Relaxed structures: ZrCuSi2

One point defect at a time was put into ZrCuSi2: Si vacancy (4-fold site); Zr interstitial. The perfect cell has 32 atoms. Its lattice was held, and the atoms relaxed.

ZrCuSi2 (P4/nmm), relaxed in PBEsol (VASP):
{"group": "P4/nmm", "origin": 2, "cell": {"a": 3.674, "c": 8.968}, "sites": [["Cu", "2a", 0.25, 0.75, 0], ["Si", "2b", 0.25, 0.75, 0.5], ["Si", "2c", 0.25, 0.25, 0.829], ["Zr", "2c", 0.25, 0.25, 0.2644]]}

A neutral Si vacancy (4-fold site) in ZrCuSi2 (P4/nmm), 32-atom cell, relaxed in PBEsol (VASP):
{"group": "I4mm", "cell": {"a": 7.349, "c": 17.937}, "sites": [["Cu", "8d", 0, 0.2418, 0.2524], ["Cu", "8d", 0, 0.2509, 0.7496], ["Si", "2a", 0, 0, 0.8353], ["Si", "4b", 0, 0.5, 0.3351], ["Si", "8c", 0.2486, 0.2486, 0.1651], ["Si", "8d", 0, 0.2487, 0.4991], ["Si", "8d", 0, 0.2506, 0.9991], ["Zr", "2a", 0, 0, 0.1168], ["Zr", "2a", 0, 0, 0.6184], ["Zr", "4b", 0, 0.5, 0.1182], ["Zr", "8c", 0.2493, 0.2493, 0.8815]]}

A neutral Zr interstitial in ZrCuSi2 (P4/nmm), 32-atom cell, relaxed in PBEsol (VASP):
33
Lattice="0 7.3487 0 -7.3487 0 0 3.6744 3.6744 8.9685" pbc="T T T"
Cu -5.344 1.837 0.043
Cu -1.834 5.512 0.049
Cu -3.582 3.691 0.053
Cu -5.419 5.512 0.106
Cu -3.582 7.332 0.053
Si 0.038 1.837 1.161
Si 0.037 5.512 1.538
Si -3.614 1.837 1.627
Si -3.601 5.512 1.633
Zr -5.506 3.683 2.367
Zr -1.742 3.663 2.4
Zr -5.506 7.34 2.367
Zr -1.742 7.36 2.4
Si 0.04 1.837 3.43
Si -3.535 3.836 4.428
Si -3.535 7.187 4.428
Si -5.467 5.512 4.518
Si -1.768 5.512 4.53
Si 0.081 3.837 4.591
Si 0.081 7.187 4.591
Si -2.115 9.186 4.56
Zr -5.189 9.186 4.826
Zr -3.633 5.512 6.629
Zr -0.118 9.186 6.624
Zr 0.06 5.512 6.669
Zr -3.464 9.186 6.853
Si 1.859 3.597 7.365
Si 1.859 7.426 7.365
Si -1.763 3.725 7.524
Si -1.763 7.299 7.524
Cu 1.799 5.512 8.909
Cu -3.679 7.416 8.926
Cu -3.679 10.955 8.926
